Relaxed structures from a DFT study of interstitial Si in Y2O3 (Ia-3)

They can include metastable forms and reference structures, such as a clean host or a free molecule. Learned potentials proposed many of the starting structures, and made any amorphous part.

A periodic cell (O96SiY64, charge -1, atomic moments summing to 0.6 μB), relaxed in r2SCAN:
161
Lattice="-10.6087 -10.6087 0 -10.6087 0 -10.6087 0 -10.6087 -10.6087" pbc="T T T"
O -12.208 -11.997 -20.233
O -14.897 -14.43 -19.839
O -17.283 -16.95 -19.714
Si -9.694 -10.714 -18.765
Y -13.61 -15.905 -18.56
Y -12.882 -10.609 -18.577
Y -10.65 -7.952 -18.29
Y -15.924 -13.252 -18.22
O -9.078 -11.945 -17.702
O -9.093 -9.49 -17.496
O -17.305 -14.867 -17.393
O -14.586 -11.636 -17.403
O -14.853 -17.381 -17.283
O -16.804 -19.668 -17.213
O -11.862 -12.26 -17.242
O -19.723 -17.293 -16.958
O -14.458 -14.545 -16.955
O -12.068 -9.242 -16.928
Y -10.56 -10.763 -16.02
Y -13.256 -18.214 -15.904
Y -15.928 -15.915 -15.914
Y -18.569 -13.6 -15.908
Y -13.339 -12.956 -15.865
Y -7.938 -8.287 -15.908
Y -10.598 -5.317 -15.916
O -17.424 -17.285 -14.858
O -14.426 -9.223 -14.876
O -14.355 -19.82 -14.801
O -12.123 -14.556 -14.848
O -9.111 -12.008 -14.796
O -9.556 -9.151 -14.593
O -11.68 -17.419 -14.521
O -16.953 -14.412 -14.523
O -14.915 -12.067 -14.504
O -11.651 -6.799 -14.545
O -14.554 -16.948 -14.415
O -19.834 -14.867 -14.413
O -9.24 -14.859 -14.448
O -11.974 -11.664 -14.438
O -6.66 -9.56 -14.41
Y -15.918 -18.559 -13.591
Y -10.61 -13.273 -13.6
Y -18.222 -15.903 -13.256
Y -12.939 -15.904 -13.255
Y -13.578 -10.598 -13.29
Y -8.296 -10.617 -13.271
Y -12.916 -5.31 -13.274
Y -2.981 -10.629 -13.217
Y -10.593 -7.975 -12.958
Y -10.618 -18.543 -12.915
Y -5.327 -13.274 -12.947
Y -15.924 -13.24 -12.905
O -12.022 -20.12 -12.126
O -9.232 -16.946 -12.098
O -14.561 -14.856 -12.094
O -6.693 -11.667 -12.107
O -17.288 -11.631 -12.076
O -11.969 -9.562 -12.114
O -9.227 -6.352 -12.119
O -11.66 -14.413 -11.978
O -9.573 -12.109 -11.972
O -4.325 -9.152 -11.996
O -14.836 -9.102 -11.999
O -6.343 -6.772 -11.98
O -11.657 -3.819 -11.998
O -20.177 -12.076 -11.927
O -12.12 -17.254 -11.66
O -6.811 -14.54 -11.665
O -14.389 -11.981 -11.668
O -3.845 -12.01 -11.655
O -9.113 -9.229 -11.674
O -12.082 -6.686 -11.675
O -17.444 -14.499 -11.635
Y -2.749 -8.233 -10.651
Y -7.965 -18.273 -10.572
Y -10.604 -15.912 -10.613
Y -13.251 -13.604 -10.606
Y -18.562 -12.895 -10.599
Y -7.96 -12.921 -10.614
Y -15.857 -10.587 -10.639
Y -10.596 -10.612 -10.619
Y -5.313 -10.631 -10.596
Y -0.097 -10.524 -10.612
Y -13.223 -8.294 -10.619
Y -7.963 -7.613 -10.614
Y -10.608 -5.291 -10.621
Y -5.334 -5.276 -10.583
Y -13.285 -3.016 -10.62
O -9.113 -14.529 -9.561
O -12.089 -11.991 -9.566
O -17.249 -9.196 -9.567
O -6.829 -9.237 -9.568
O -14.399 -6.673 -9.584
O -3.865 -6.649 -9.566
O -9.136 -3.863 -9.546
O -1.245 -8.906 -9.299
O -9.56 -17.376 -9.234
O -14.845 -14.421 -9.225
O -16.911 -12.122 -9.215
O -6.37 -12.113 -9.225
O -11.621 -9.111 -9.24
O -9.575 -6.788 -9.243
O -11.981 -14.873 -9.11
O -9.233 -11.65 -9.118
O -14.483 -9.568 -9.116
O -3.978 -9.564 -9.113
O -6.704 -6.353 -9.125
O -12.019 -4.312 -9.148
Y -10.598 -13.265 -8.303
Y -5.324 -7.965 -8.299
Y -15.846 -7.911 -8.32
Y -10.708 -2.713 -8.194
Y -8.301 -15.914 -7.956
Y -12.873 -10.607 -7.956
Y -7.624 -10.612 -7.955
Y -8.324 -5.315 -7.956
Y -2.99 -5.324 -7.958
Y -17.782 -10.619 -7.834
Y -10.605 -7.955 -7.607
Y -5.22 -2.689 -7.566
O -14.45 -11.644 -6.786
O -9.238 -9.582 -6.793
O -11.993 -6.359 -6.797
O -1.377 -6.345 -6.801
O -6.689 -4.25 -6.84
O -9.566 -14.422 -6.678
O -11.606 -12.104 -6.671
O -6.366 -9.113 -6.681
O -4.264 -6.804 -6.689
O -9.64 -3.979 -6.697
O -6.822 -11.984 -6.341
O -12.095 -9.228 -6.339
O -9.114 -6.726 -6.348
O -3.777 -3.944 -6.33
O -6.51 -1.424 -6.2
Y -8.045 -2.882 -5.467
Y -13.208 -12.925 -5.293
Y -10.6 -10.602 -5.285
Y -5.314 -10.598 -5.311
Y -7.961 -8.31 -5.299
Y -2.644 -7.626 -5.316
Y -10.61 -5.337 -5.277
Y -5.333 -5.293 -5.302
Y -15.789 -10.602 -5.218
O -6.801 -6.684 -4.267
O -1.464 -3.929 -4.253
O -9.104 -11.983 -4.23
O -6.372 -3.8 -3.96
O -9.572 -9.105 -3.925
O -4.189 -1.514 -3.901
O -11.96 -11.658 -3.786
O -6.688 -9.557 -3.793
O -3.93 -6.345 -3.823
Y -10.592 -13.257 -2.967
Y -5.307 -7.945 -2.998
Y -7.631 -5.285 -2.682
Y -8.309 -10.588 -2.629
O -3.948 -4.282 -1.519
O -6.366 -6.814 -1.375
O -9.139 -9.204 -1.079
Y -5.326 -5.307 -0.018

A periodic cell (O96SiY64, charge +1, atomic moments summing to 0.5 μB), relaxed in r2SCAN:
161
Lattice="-10.6087 -10.6087 0 -10.6087 0 -10.6087 0 -10.6087 -10.6087" pbc="T T T"
O -12.086 -11.986 -20.196
O -14.857 -14.414 -19.867
O -17.252 -16.95 -19.778
Y -13.603 -15.908 -18.565
Y -12.937 -10.625 -18.603
Y -15.885 -13.239 -18.253
Y -10.558 -7.94 -18.198
O -17.24 -14.826 -17.425
O -14.537 -11.644 -17.403
O -16.867 -19.747 -17.329
O -14.88 -17.396 -17.292
O -11.682 -12.148 -17.314
O -9.172 -9.561 -17.344
O -19.5 -17.174 -17.193
O -14.398 -14.522 -16.979
O -12.16 -9.297 -16.993
Y -18.368 -18.746 -16.1
Y -10.635 -10.735 -15.998
Y -13.27 -18.227 -15.909
Y -15.87 -15.868 -15.912
Y -10.613 -15.915 -15.904
Y -18.505 -13.576 -15.913
Y -13.282 -12.926 -15.905
Y -15.914 -10.614 -15.906
Si -10.364 -7.851 -15.103
O -14.454 -19.85 -14.864
O -17.324 -17.249 -14.892
O -12.107 -14.543 -14.868
O -9.107 -11.967 -14.868
O -14.43 -9.244 -14.864
O -11.653 -17.413 -14.539
O -19.815 -14.857 -14.454
O -16.946 -14.416 -14.526
O -14.877 -12.104 -14.523
O -6.808 -9.497 -14.474
O -14.521 -16.96 -14.416
O -9.23 -14.857 -14.413
O -12.001 -11.686 -14.437
O -11.703 -7.116 -14.374
O -10.098 -9.283 -14.277
Y -15.913 -18.559 -13.607
Y -10.62 -13.268 -13.596
Y -18.246 -15.942 -13.275
Y -12.915 -15.919 -13.258
Y -2.984 -10.61 -13.263
Y -13.588 -10.615 -13.25
Y -8.329 -10.611 -13.238
Y -12.916 -5.314 -13.231
Y -10.605 -18.571 -12.927
Y -15.916 -13.268 -12.906
Y -5.304 -13.258 -12.914
Y -10.635 -7.968 -12.433
O -11.981 -20.182 -12.102
O -9.226 -16.96 -12.125
O -14.537 -14.877 -12.094
O -17.29 -11.659 -12.091
O -6.698 -11.626 -12.141
O -11.66 -14.414 -11.985
O -20.17 -12.117 -11.978
O -9.572 -12.094 -11.983
O -12.036 -9.621 -11.954
O -14.879 -9.121 -11.976
O -4.259 -9.119 -11.996
O -6.35 -6.805 -11.986
O -9.219 -6.302 -11.978
O -11.649 -3.82 -11.986
O -12.099 -17.297 -11.661
O -17.418 -14.551 -11.655
O -6.783 -14.527 -11.65
O -3.817 -11.983 -11.655
O -14.414 -11.993 -11.645
O -9.087 -9.253 -11.544
O -12.143 -6.65 -11.533
Y -7.951 -18.225 -10.63
Y -15.908 -15.912 -10.61
Y -10.608 -15.924 -10.621
Y -13.266 -13.617 -10.604
Y -18.556 -12.924 -10.606
Y -7.951 -12.905 -10.623
Y -21.203 -10.598 -10.606
Y -15.918 -10.623 -10.61
Y -5.305 -10.599 -10.619
Y -2.638 -8.301 -10.613
Y -13.253 -2.979 -10.614
Y -10.627 -10.676 -10.535
Y -13.312 -8.34 -10.538
Y -7.909 -7.582 -10.545
Y -10.594 -5.241 -10.537
O -9.141 -14.499 -9.63
O -17.403 -9.23 -9.568
O -6.776 -9.225 -9.551
O -14.421 -6.679 -9.556
O -3.802 -6.687 -9.562
O -12.121 -12.007 -9.525
O -9.097 -3.914 -9.526
O -9.556 -17.402 -9.275
O -6.346 -12.096 -9.252
O -14.865 -14.431 -9.219
O -16.946 -12.115 -9.222
O -11.647 -9.128 -9.191
O -1.025 -9.105 -9.217
O -9.571 -6.796 -9.202
O -11.981 -14.886 -9.106
O -9.22 -11.669 -9.092
O -14.541 -9.587 -9.091
O -3.926 -9.568 -9.133
O -6.668 -6.338 -9.091
O -11.99 -4.231 -9.095
O -9.221 -1.032 -9.099
Y -10.614 -13.264 -8.309
Y -5.295 -7.963 -8.301
Y -15.897 -7.943 -8.326
Y -10.598 -2.648 -8.301
Y -8.196 -15.824 -8.082
Y -18.199 -10.62 -7.961
Y -7.602 -10.604 -7.952
Y -2.984 -5.308 -7.955
Y -12.925 -10.622 -7.912
Y -8.294 -5.306 -7.92
Y -10.607 -7.961 -7.586
Y -5.298 -2.665 -7.599
O -14.534 -11.672 -6.762
O -9.223 -9.575 -6.789
O -11.995 -6.351 -6.793
O -6.676 -4.263 -6.78
O -9.505 -14.36 -6.713
O -11.654 -12.129 -6.664
O -6.338 -9.11 -6.675
O -4.268 -6.799 -6.69
O -1.351 -6.342 -6.748
O -9.563 -3.801 -6.668
O -6.778 -11.972 -6.361
O -12.105 -9.244 -6.32
O -9.113 -6.681 -6.327
O -3.801 -3.94 -6.343
O -6.796 -1.386 -6.345
Y -10.476 -15.806 -5.432
Y -2.733 -7.669 -5.367
Y -13.252 -12.949 -5.288
Y -10.602 -10.621 -5.295
Y -7.953 -8.301 -5.295
Y -5.299 -5.299 -5.293
Y -7.95 -3 -5.294
Y -5.316 -0.031 -5.283
O -9.103 -11.992 -4.259
O -6.78 -6.682 -4.262
O -1.449 -4.024 -4.276
O -9.563 -9.129 -3.926
O -6.338 -3.809 -3.918
O -4.255 -1.505 -3.915
O -11.98 -11.697 -3.798
O -6.681 -9.565 -3.802
O -3.883 -6.361 -3.829
Y -10.585 -13.279 -2.99
Y -5.3 -7.961 -2.994
Y -7.611 -5.306 -2.656
Y -8.297 -10.616 -2.649
O -3.898 -4.26 -1.529
O -6.333 -6.786 -1.395
O -9.107 -9.235 -1.052
Y -5.277 -5.304 -0.028

A periodic cell (O96SiY64, charge +3, atomic moments summing to 0.5 μB), relaxed in r2SCAN:
161
Lattice="-10.6087 -10.6087 0 -10.6087 0 -10.6087 0 -10.6087 -10.6087" pbc="T T T"
O -12.124 -11.994 -20.191
O -17.261 -16.912 -19.83
O -14.873 -14.417 -19.842
Y -12.999 -10.733 -18.688
Y -13.61 -15.917 -18.541
Y -10.551 -7.935 -18.319
Y -15.905 -13.244 -18.225
O -17.274 -14.812 -17.421
O -14.536 -11.635 -17.39
O -9.184 -9.554 -17.372
O -16.831 -19.841 -17.312
O -14.864 -17.404 -17.276
O -11.695 -12.041 -17.329
O -14.425 -14.524 -16.948
O -11.665 -8.92 -16.337
O -9.668 -7.069 -16.238
Y -18.313 -18.872 -16.042
Y -10.475 -10.885 -15.981
Y -13.277 -18.235 -15.89
Y -15.932 -15.923 -15.925
Y -10.633 -15.918 -15.882
Y -18.556 -13.598 -15.898
Y -13.29 -12.93 -15.884
Si -10.674 -8.017 -15.398
O -14.438 -9.234 -14.919
O -14.442 -19.853 -14.826
O -17.405 -17.285 -14.836
O -12.114 -14.526 -14.839
O -9.047 -11.981 -14.799
O -11.67 -17.407 -14.507
O -16.99 -14.419 -14.53
O -14.859 -12.102 -14.522
O -9.778 -9.013 -14.48
O -11.596 -7.025 -14.486
O -14.553 -16.96 -14.406
O -19.905 -14.876 -14.448
O -9.243 -14.864 -14.389
O -11.935 -11.656 -14.45
O -6.749 -9.539 -14.441
Y -15.912 -18.552 -13.572
Y -10.614 -13.289 -13.548
Y -18.257 -15.914 -13.258
Y -13.587 -10.612 -13.264
Y -12.942 -15.92 -13.246
Y -8.275 -10.617 -13.185
Y -2.996 -10.606 -13.221
Y -12.947 -5.287 -13.169
Y -10.623 -18.564 -12.896
Y -15.924 -13.264 -12.912
Y -5.313 -13.251 -12.896
Y -10.629 -7.971 -12.528
O -9.238 -16.962 -12.073
O -14.552 -14.867 -12.088
O -17.299 -11.658 -12.089
O -6.694 -11.629 -12.102
O -11.996 -20.169 -12.031
O -11.667 -14.419 -11.961
O -9.561 -12.095 -11.959
O -12.009 -9.609 -12.012
O -14.866 -9.129 -11.999
O -4.269 -9.099 -11.955
O -6.372 -6.789 -11.97
O -9.245 -6.322 -12.027
O -11.665 -3.822 -11.957
O -20.189 -12.1 -11.95
O -17.433 -14.537 -11.656
O -14.409 -11.982 -11.662
O -12.114 -17.293 -11.617
O -6.786 -14.527 -11.638
O -3.833 -11.982 -11.614
O -9.107 -9.245 -11.59
O -12.134 -6.674 -11.585
Y -7.936 -18.225 -10.624
Y -10.624 -15.9 -10.606
Y -13.284 -13.602 -10.6
Y -18.555 -12.922 -10.595
Y -7.948 -12.915 -10.591
Y -21.197 -10.61 -10.598
Y -15.911 -10.616 -10.608
Y -5.328 -10.596 -10.598
Y -2.682 -8.285 -10.591
Y -7.936 -7.581 -10.554
Y -15.883 -5.31 -10.633
Y -5.326 -5.291 -10.61
Y -13.281 -2.999 -10.597
Y -10.628 -10.666 -10.535
Y -13.318 -8.337 -10.539
Y -10.609 -5.263 -10.538
O -9.122 -14.521 -9.598
O -17.404 -9.224 -9.57
O -3.848 -6.689 -9.556
O -12.112 -12.01 -9.521
O -6.817 -9.223 -9.548
O -14.422 -6.684 -9.547
O -9.121 -3.915 -9.528
O -9.53 -17.36 -9.166
O -14.885 -14.419 -9.222
O -16.95 -12.109 -9.225
O -6.35 -12.089 -9.224
O -11.659 -9.129 -9.2
O -9.586 -6.794 -9.203
O -11.997 -14.887 -9.094
O -9.237 -11.678 -9.08
O -14.549 -9.579 -9.091
O -3.949 -9.572 -9.101
O -1.095 -9.149 -9.074
O -6.706 -6.33 -9.095
O -11.994 -4.236 -9.085
O -9.24 -1.036 -9.086
Y -10.623 -13.276 -8.297
Y -5.355 -7.957 -8.304
Y -15.946 -7.923 -8.279
Y -10.596 -2.664 -8.299
Y -8.132 -15.826 -8.078
Y -18.181 -10.627 -7.969
Y -3.033 -5.296 -7.978
Y -12.935 -10.618 -7.916
Y -7.63 -10.607 -7.933
Y -8.319 -5.305 -7.916
Y -10.625 -7.962 -7.583
Y -5.31 -2.657 -7.6
O -14.536 -11.681 -6.757
O -9.24 -9.565 -6.769
O -11.996 -6.351 -6.772
O -1.431 -6.387 -6.781
O -6.698 -4.261 -6.769
O -9.527 -14.518 -6.721
O -6.355 -9.117 -6.662
O -4.361 -6.766 -6.696
O -11.64 -12.16 -6.638
O -9.594 -3.768 -6.643
O -6.811 -11.985 -6.338
O -12.113 -9.253 -6.315
O -9.129 -6.672 -6.316
O -3.809 -3.94 -6.329
O -6.815 -1.402 -6.329
Y -10.723 -15.678 -5.371
Y -13.291 -12.914 -5.271
Y -10.613 -10.616 -5.278
Y -5.349 -10.629 -5.284
Y -7.972 -8.294 -5.283
Y -2.91 -7.553 -5.33
Y -5.35 -5.261 -5.282
Y -7.941 -3.02 -5.276
Y -5.293 -0.052 -5.264
O -9.12 -12.003 -4.229
O -6.795 -6.675 -4.241
O -1.56 -3.966 -4.198
O -9.576 -9.121 -3.898
O -6.352 -3.807 -3.898
O -4.256 -1.505 -3.882
O -11.994 -11.667 -3.77
O -6.694 -9.568 -3.787
O -3.896 -6.35 -3.803
Y -5.342 -7.977 -2.973
Y -10.617 -13.242 -2.945
Y -8.308 -10.608 -2.634
Y -7.626 -5.302 -2.627
O -3.911 -4.251 -1.509
O -6.346 -6.803 -1.391
O -9.131 -9.232 -1.011

A periodic cell (O48SiY32, charge +4), relaxed in HSE06:
81
Lattice="0 0 -10.6087 0 10.6087 0 10.6087 0 0" pbc="T T T"
Y 7.903 2.297 -10.598
Y 2.726 3.026 -10.599
Y 10.605 5.369 -10.588
Y 0.024 10.562 -10.588
O 3.838 1.398 -9.588
O 6.791 3.925 -9.588
O 1.518 6.729 -9.603
O 9.111 9.204 -9.602
O 6.349 6.805 -9.26
O 4.281 9.127 -9.26
O 6.681 1.025 -9.152
O 3.948 4.298 -9.153
O 9.508 1.44 -9.107
O 1.122 3.883 -9.107
O 9.242 6.369 -9.112
O 1.388 9.563 -9.112
Y 5.314 2.662 -8.358
Y 0.01 7.966 -8.354
Y 2.415 5.473 -8.123
Y 8.215 10.46 -8.12
Y 7.595 5.326 -7.999
Y 3.035 10.606 -7.999
Y 0.01 2.662 -7.744
Y 5.315 7.967 -7.642
O 1.436 1.085 -6.799
O 9.194 4.239 -6.799
O 3.932 6.368 -6.807
O 6.698 9.565 -6.805
O 4.352 1.468 -6.72
O 6.276 3.856 -6.72
O 1.076 6.77 -6.741
O 9.553 9.161 -6.741
O 6.815 6.702 -6.369
O 3.815 9.23 -6.369
O 9.597 1.733 -5.752
O 1.032 3.588 -5.749
Y 10.504 5.565 -5.391
Y 0.128 10.366 -5.392
Y 2.902 2.258 -5.348
Y 7.727 3.064 -5.348
Y 5.307 5.378 -5.314
Y 2.704 7.615 -5.3
Y 7.926 8.316 -5.3
Y 5.322 10.555 -5.315
Si 0.009 2.66 -4.877
O 6.782 1.385 -4.322
O 3.846 3.939 -4.323
O 9.068 6.673 -4.221
O 1.563 9.258 -4.22
O 0.91 1.671 -3.948
O 9.716 3.648 -3.948
O 1.334 6.374 -3.863
O 4.25 6.805 -3.931
O 6.38 9.128 -3.931
O 9.295 9.557 -3.864
O 3.888 1.059 -3.828
O 6.741 4.265 -3.829
Y 5.315 2.662 -2.981
Y 0.01 7.966 -2.944
Y 7.654 0.01 -2.671
Y 2.977 5.312 -2.671
Y 8.274 5.345 -2.583
Y 2.355 10.587 -2.583
Y 5.315 7.966 -2.328
Y 0.01 2.661 -1.992
O 6.698 6.356 -1.522
O 3.932 9.577 -1.522
O 9.238 1.038 -1.4
O 6.372 1.498 -1.417
O 4.258 3.826 -1.417
O 1.391 4.285 -1.402
O 9.57 6.793 -1.37
O 1.059 9.139 -1.37
O 3.82 6.691 -1.074
O 6.81 9.242 -1.074
O 1.502 1.383 -1.008
O 9.126 3.94 -1.008
Y 5.309 0.005 -0.043
Y 5.321 5.319 -0.044
Y 7.933 7.612 -0.028
Y 2.697 8.321 -0.029

A periodic cell (O48SiY32, charge +2), relaxed in HSE06:
81
Lattice="0 0 -10.6087 0 10.6087 0 10.6087 0 0" pbc="T T T"
Y 5.37 0.006 -10.595
Y 5.292 5.303 -10.604
Y 7.868 7.513 -10.59
Y 2.697 3.074 -10.463
Si 0.988 0.988 -9.625
O 4.007 1.434 -9.598
O 6.822 3.94 -9.581
O 1.479 6.846 -9.527
O 9.005 9.125 -9.529
O 9.909 1.227 -9.443
O 1.167 9.907 -9.389
O 1.016 4.006 -9.181
O 6.303 6.777 -9.209
O 4.197 9.179 -9.206
O 6.846 1.088 -9.135
O 3.93 4.286 -9.081
O 9.232 6.354 -9.099
Y 5.39 2.684 -8.301
Y 10.55 7.939 -8.278
Y 3.074 0.152 -7.917
Y 7.625 5.308 -7.93
Y 2.313 5.39 -7.93
Y 8.335 10.578 -7.921
Y 5.293 7.978 -7.606
Y 0.15 2.697 -7.541
O 9.265 4.258 -6.796
O 3.938 6.385 -6.772
O 6.708 9.585 -6.809
O 4.285 1.534 -6.685
O 6.385 3.844 -6.677
O 1.033 6.822 -6.674
O 1.433 1.017 -6.608
O 9.586 9.132 -6.642
O 9.178 1.408 -6.416
O 3.818 9.266 -6.356
O 1.534 3.93 -6.329
O 6.8 6.71 -6.348
Y 5.302 0.011 -5.322
Y 7.977 3.009 -5.321
Y 0.01 5.292 -5.312
Y 5.32 5.32 -5.295
Y 2.685 7.624 -5.307
Y 7.947 8.297 -5.298
Y 0.006 0.019 -5.244
Y 2.684 2.314 -5.224
O 6.776 1.406 -4.311
O 9.117 6.662 -4.287
O 1.516 9.232 -4.261
O 3.843 3.938 -4.229
O 6.327 9.118 -3.953
O 9.584 3.805 -3.906
O 4.267 6.8 -3.905
O 3.94 1.033 -3.792
O 1.088 1.479 -3.768
O 6.71 4.267 -3.814
O 1.405 6.303 -3.838
O 9.24 9.559 -3.718
Y 0.025 7.868 -3.104
Y 5.307 2.684 -2.99
Y 7.511 0.025 -2.746
Y 8.296 5.316 -2.667
Y 2.337 10.55 -2.676
Y 3.008 5.293 -2.637
Y 10.578 2.694 -2.279
Y 5.316 7.947 -2.318
O 9.124 1.086 -1.609
O 6.662 6.328 -1.496
O 1.086 9.005 -1.49
O 3.971 9.586 -1.482
O 6.353 1.516 -1.382
O 1.407 4.198 -1.436
O 9.559 6.897 -1.374
O 4.258 3.819 -1.349
O 6.895 9.24 -1.056
O 9.132 3.972 -1.029
O 3.805 6.708 -1.03
O 1.224 1.169 -0.705
Y 10.063 10.063 -0.552
Y 7.938 2.337 -0.065
Y 0.019 5.37 0.001
Y 2.693 8.335 -0.036

A periodic cell (O48SiY32, charge +1, net moment 1 μB), relaxed in HSE06:
81
Lattice="0 0 -10.6087 0 10.6087 0 10.6087 0 0" pbc="T T T"
Y 2.703 3.012 -10.577
Y 0.015 5.342 -10.557
Y 7.918 2.257 -10.546
Y 10.604 10.542 -10.539
O 3.837 1.376 -9.559
O 6.803 3.913 -9.557
O 1.482 6.722 -9.596
O 9.119 9.197 -9.55
O 1.05 3.808 -9.258
O 6.37 6.778 -9.253
O 4.27 9.105 -9.252
O 9.585 1.475 -9.187
O 3.975 4.263 -9.16
O 6.679 1.01 -9.122
O 9.238 6.351 -9.098
O 1.394 9.55 -9.088
Y 5.331 2.647 -8.341
Y 0.005 7.948 -8.315
Y 2.419 5.381 -8.053
Y 7.631 5.296 -7.964
Y 3.028 10.588 -7.966
Y 8.275 10.571 -7.956
Y 0.051 2.652 -7.575
Y 5.338 7.956 -7.638
O 3.983 6.381 -6.802
O 6.685 9.539 -6.766
O 1.446 1.034 -6.732
O 4.354 1.47 -6.724
O 6.339 3.809 -6.701
O 9.257 4.251 -6.745
O 1.106 6.85 -6.705
O 9.535 9.039 -6.691
O 1.721 4.031 -6.574
O 9.057 1.289 -6.364
O 6.828 6.671 -6.376
O 3.838 9.229 -6.367
Y 2.858 2.459 -5.49
Y 7.863 2.925 -5.376
Y 0.138 5.401 -5.429
Y 10.587 10.458 -5.39
Y 5.357 5.341 -5.299
Y 2.719 7.631 -5.302
Y 7.944 8.251 -5.287
Y 5.296 10.568 -5.289
Si 0.237 2.732 -4.519
O 6.75 1.35 -4.256
O 3.917 3.954 -4.292
O 9.166 6.566 -4.278
O 1.508 9.239 -4.262
O 3.8 1.103 -3.865
O 4.28 6.79 -3.923
O 6.348 9.101 -3.915
O 9.518 3.467 -3.784
O 6.745 4.229 -3.834
O 1.41 6.368 -3.85
O 9.221 9.474 -3.827
O 0.501 1.309 -3.685
Y 5.306 2.642 -3.001
Y 0.011 7.923 -2.992
Y 2.98 5.26 -2.679
Y 8.304 5.282 -2.624
Y 2.283 10.587 -2.63
Y 7.634 10.591 -2.648
Y 5.306 7.943 -2.308
Y 10.587 2.625 -1.845
O 6.711 6.331 -1.526
O 3.909 9.57 -1.527
O 6.341 1.474 -1.384
O 4.271 3.807 -1.403
O 1.395 4.29 -1.4
O 9.562 6.779 -1.386
O 1.044 9.101 -1.375
O 9.185 0.976 -1.346
O 3.822 6.67 -1.057
O 1.521 1.343 -0.959
O 6.792 9.214 -1.05
O 9.083 3.938 -0.949
Y 5.335 5.296 -0.036
Y 7.96 7.604 -0.011
Y 2.668 8.295 -0.019
Y 5.298 10.596 -0.023

A periodic cell (O48SiY32), relaxed in HSE06:
81
Lattice="0 0 -10.6087 0 10.6087 0 10.6087 0 0" pbc="T T T"
Y 7.939 2.26 -10.556
Y 2.703 3.02 -10.554
Y 0.013 5.344 -10.532
Y 0.001 10.563 -10.544
O 3.847 1.378 -9.555
O 6.803 3.912 -9.562
O 1.486 6.727 -9.579
O 9.136 9.188 -9.574
O 6.364 6.778 -9.262
O 4.274 9.098 -9.266
O 9.585 1.472 -9.197
O 1.052 3.814 -9.225
O 6.672 1.008 -9.142
O 3.983 4.267 -9.147
O 9.233 6.37 -9.091
O 1.403 9.544 -9.102
Y 5.344 2.646 -8.329
Y 0.011 7.956 -8.297
Y 7.633 5.294 -7.962
Y 2.411 5.376 -8.038
Y 8.256 10.55 -7.988
Y 3.032 10.588 -7.97
Y 5.331 7.949 -7.641
Y 0.04 2.64 -7.533
O 1.452 0.998 -6.783
O 9.254 4.277 -6.77
O 3.981 6.38 -6.8
O 6.675 9.527 -6.777
O 4.351 1.474 -6.717
O 6.363 3.806 -6.697
O 1.102 6.827 -6.69
O 9.536 9.05 -6.692
O 1.727 4.023 -6.556
O 8.963 1.26 -6.442
O 6.828 6.673 -6.383
O 3.842 9.227 -6.371
Y 2.819 2.451 -5.462
Y 7.933 2.922 -5.363
Y 0.158 5.349 -5.385
Y 10.553 10.551 -5.383
Y 5.369 5.33 -5.3
Y 2.706 7.64 -5.3
Y 7.955 8.252 -5.297
Y 5.302 10.575 -5.295
Si 0.273 2.739 -4.473
O 6.764 1.349 -4.255
O 3.947 3.941 -4.312
O 9.168 6.566 -4.277
O 1.495 9.256 -4.282
O 3.809 1.09 -3.863
O 4.274 6.779 -3.93
O 6.342 9.095 -3.922
O 9.476 3.486 -3.754
O 6.741 4.238 -3.826
O 1.415 6.401 -3.837
O 9.2 9.475 -3.83
O 0.462 1.246 -3.628
Y 5.318 2.643 -3.015
Y 0.006 7.939 -3.007
Y 2.948 5.216 -2.707
Y 8.319 5.269 -2.628
Y 2.261 10.601 -2.643
Y 7.64 10.596 -2.646
Y 5.295 7.933 -2.317
Y 0.022 2.664 -1.871
O 6.71 6.329 -1.529
O 3.904 9.566 -1.537
O 9.189 0.984 -1.353
O 6.345 1.476 -1.39
O 4.268 3.795 -1.407
O 9.567 6.783 -1.386
O 1.042 9.11 -1.384
O 1.413 4.327 -1.335
O 3.816 6.659 -1.064
O 6.789 9.212 -1.053
O 1.541 1.358 -0.943
O 9.095 3.949 -0.929
Y 5.33 5.293 -0.046
Y 7.963 7.6 -0.018
Y 2.663 8.29 -0.032
Y 5.292 10.601 -0.038
